Computed properties of BaPdAgSb2 (P4/nmm)

The starting structure is a calculated one from the Open Quantum Materials Database.

How was it computed?
We optimised the atoms and lattice with plane-wave r2SCAN in VASP, keeping the symmetry. For comparison we relaxed it with PBEsol (VASP) and the machine-learned potential PET-MAD-S 1.6.

Computing times, on virtual CPUs of a shared Intel Xeon server
Method | k-points | One run
r2SCAN (VASP) | 7×7×3 | not given
r2SCAN (GPAW) | 7×7×3 | 11 min on 8 CPUs
PBEsol (VASP) | 7×7×3 | not given
v2-sregTM (VASP) | 7×7×3 | not given
TPSS (VASP) | 7×7×3 | not given
PET-MAD-S 1.6 | n/a | under 1 s on 1 CPU
One run is the wall time to compute the 10-atom cell from scratch, at fixed geometry with those k-points, plus any analysis of its bands, orbitals and charges, which differs between methods.

The density of states is a broadened average over interpolated bands, and can be 20% or more from the value at the Fermi level itself.

Where are the atoms?
Tetragonal, P4/nmm (No. 129, origin choice 1), with a = 4.808 Å, c = 11.116 Å
Pd 2c (0, 1/2, 0.3854)
Ag 2a (0, 0, 0)
Sb 2b (0, 0, 1/2), 2c (0, 1/2, 0.1414)
Ba 2c (1/2, 0, 0.2510)

What is known of its stability?
At 0 K, PET-MAD-S 1.6 finds no imaginary vibration in a supercell of 40 atoms.

What does the calculation predict?
Property | Method and value
Formation energy (eV/atom) | r2SCAN gives −0.766, PBEsol gives −0.720, PET-MAD-S 1.6 gives −0.759
Volume per atom (Å³) | r2SCAN gives 25.70, PBEsol gives 24.71, PET-MAD-S 1.6 gives 25.66
Bulk modulus (GPa) | PET-MAD-S 1.6 gives 64
Density of states within 0.4 eV of E_F (states/eV per atom) | r2SCAN gives 0.34, PBEsol gives 0.34

It has no band gap in r2SCAN, and the states at the Fermi level are mainly Sb p and Pd d.